Relaxed structures: KO

A uniaxial stress strained KO along [100]. Positive strain is tensile. The atoms and the rest of the lattice relaxed, so that the only stress is the imposed one.

KO (Cmce), relaxed in HSE06 (VASP):
{"group": "Cmce", "cell": {"a": 6.745, "b": 7.001, "c": 6.508}, "sites": [["K", "8e", 0.25, 0.1596, 0.75], ["O", "8f", 0, 0.0859, 0.4322]]}

KO (Cmce), relaxed in PBEsol (VASP):
{"group": "Cmce", "cell": {"a": 6.681, "b": 6.924, "c": 6.433}, "sites": [["K", "8e", 0.25, 0.1596, 0.75], ["O", "8f", 0, 0.0873, 0.4307]]}

KO (Cmce), relaxed in LDA (SIESTA):
{"group": "Cmce", "cell": {"a": 6.533, "b": 6.757, "c": 6.283}, "sites": [["K", "8e", 0.25, 0.1611, 0.75], ["O", "8f", 0, 0.0884, 0.4295]]}

KO (Cmce), -1.5% uniaxial strain along [100], relaxed in HSE06 (VASP):
{"group": "Cmce", "cell": {"a": 6.644, "b": 7.024, "c": 6.544}, "sites": [["K", "8e", 0.25, 0.1606, 0.75], ["O", "8f", 0, 0.0856, 0.4326]]}

KO (Cmce), -1.5% uniaxial strain along [100], relaxed in PBEsol (VASP):
{"group": "Cmce", "cell": {"a": 6.581, "b": 6.947, "c": 6.47}, "sites": [["K", "8e", 0.25, 0.1606, 0.75], ["O", "8f", 0, 0.0869, 0.4311]]}

KO (Cmce), -1.5% uniaxial strain along [100], relaxed in r2SCAN (VASP):
{"group": "Cmce", "cell": {"a": 6.607, "b": 6.995, "c": 6.495}, "sites": [["K", "8e", 0.25, 0.16, 0.75], ["O", "8f", 0, 0.0875, 0.4312]]}

KO (Cmce), -1.5% uniaxial strain along [100], relaxed in LDA (SIESTA):
{"group": "Cmce", "cell": {"a": 6.435, "b": 6.784, "c": 6.323}, "sites": [["K", "8e", 0.25, 0.1621, 0.75], ["O", "8f", 0, 0.088, 0.4301]]}

KO (Cmce), -0.75% uniaxial strain along [100], relaxed in HSE06 (VASP):
{"group": "Cmce", "cell": {"a": 6.695, "b": 7.012, "c": 6.525}, "sites": [["K", "8e", 0.25, 0.1601, 0.75], ["O", "8f", 0, 0.0858, 0.4324]]}

KO (Cmce), -0.75% uniaxial strain along [100], relaxed in PBEsol (VASP):
{"group": "Cmce", "cell": {"a": 6.631, "b": 6.935, "c": 6.451}, "sites": [["K", "8e", 0.25, 0.1601, 0.75], ["O", "8f", 0, 0.0871, 0.4309]]}

KO (Cmce), -0.75% uniaxial strain along [100], relaxed in r2SCAN (VASP):
{"group": "Cmce", "cell": {"a": 6.657, "b": 6.981, "c": 6.476}, "sites": [["K", "8e", 0.25, 0.1595, 0.75], ["O", "8f", 0, 0.0877, 0.431]]}

KO (Cmce), -0.75% uniaxial strain along [100], relaxed in LDA (SIESTA):
{"group": "Cmce", "cell": {"a": 6.484, "b": 6.77, "c": 6.303}, "sites": [["K", "8e", 0.25, 0.1616, 0.75], ["O", "8f", 0, 0.0882, 0.4299]]}

KO (Cmce), +0.75% uniaxial strain along [100], relaxed in HSE06 (VASP):
{"group": "Cmce", "cell": {"a": 6.796, "b": 6.989, "c": 6.491}, "sites": [["K", "8e", 0.25, 0.1592, 0.75], ["O", "8f", 0, 0.0861, 0.432]]}

KO (Cmce), +0.75% uniaxial strain along [100], relaxed in PBEsol (VASP):
{"group": "Cmce", "cell": {"a": 6.731, "b": 6.911, "c": 6.415}, "sites": [["K", "8e", 0.25, 0.1591, 0.75], ["O", "8f", 0, 0.0875, 0.4305]]}

KO (Cmce), +0.75% uniaxial strain along [100], relaxed in r2SCAN (VASP):
{"group": "Cmce", "cell": {"a": 6.758, "b": 6.956, "c": 6.436}, "sites": [["K", "8e", 0.25, 0.1586, 0.75], ["O", "8f", 0, 0.0881, 0.4305]]}

KO (Cmce), +0.75% uniaxial strain along [100], relaxed in LDA (SIESTA):
{"group": "Cmce", "cell": {"a": 6.582, "b": 6.745, "c": 6.262}, "sites": [["K", "8e", 0.25, 0.1605, 0.75], ["O", "8f", 0, 0.0886, 0.4293]]}

KO (Cmce), +1.5% uniaxial strain along [100], relaxed in HSE06 (VASP):
{"group": "Cmce", "cell": {"a": 6.846, "b": 6.979, "c": 6.472}, "sites": [["K", "8e", 0.25, 0.1587, 0.75], ["O", "8f", 0, 0.0862, 0.4317]]}

KO (Cmce), +1.5% uniaxial strain along [100], relaxed in PBEsol (VASP):
{"group": "Cmce", "cell": {"a": 6.781, "b": 6.9, "c": 6.397}, "sites": [["K", "8e", 0.25, 0.1586, 0.75], ["O", "8f", 0, 0.0876, 0.4303]]}

KO (Cmce), +1.5% uniaxial strain along [100], relaxed in r2SCAN (VASP):
{"group": "Cmce", "cell": {"a": 6.808, "b": 6.944, "c": 6.417}, "sites": [["K", "8e", 0.25, 0.1581, 0.75], ["O", "8f", 0, 0.0883, 0.4303]]}

KO (Cmce), +1.5% uniaxial strain along [100], relaxed in LDA (SIESTA):
{"group": "Cmce", "cell": {"a": 6.631, "b": 6.733, "c": 6.241}, "sites": [["K", "8e", 0.25, 0.1601, 0.75], ["O", "8f", 0, 0.0888, 0.429]]}

KO (Cmce), +1.5% uniaxial strain along [100], other dimensions held, relaxed in HSE06 (VASP):
{"group": "Cmce", "cell": {"a": 6.846, "b": 7.0, "c": 6.508}, "sites": [["K", "8e", 0.25, 0.1587, 0.75], ["O", "8f", 0, 0.086, 0.4321]]}

KO (Cmce), +1.5% uniaxial strain along [100], other dimensions held, relaxed in PBEsol (VASP):
{"group": "Cmce", "cell": {"a": 6.781, "b": 6.924, "c": 6.433}, "sites": [["K", "8e", 0.25, 0.1587, 0.75], ["O", "8f", 0, 0.0874, 0.4306]]}

KO (Cmce), +1.5% uniaxial strain along [100], other dimensions held, relaxed in r2SCAN (VASP):
{"group": "Cmce", "cell": {"a": 6.808, "b": 6.967, "c": 6.456}, "sites": [["K", "8e", 0.25, 0.1582, 0.75], ["O", "8f", 0, 0.0881, 0.4307]]}

KO (Cmce), +1.5% uniaxial strain along [100], other dimensions held, relaxed in LDA (SIESTA):
{"group": "Cmce", "cell": {"a": 6.631, "b": 6.757, "c": 6.282}, "sites": [["K", "8e", 0.25, 0.1604, 0.75], ["O", "8f", 0, 0.0885, 0.4294]]}
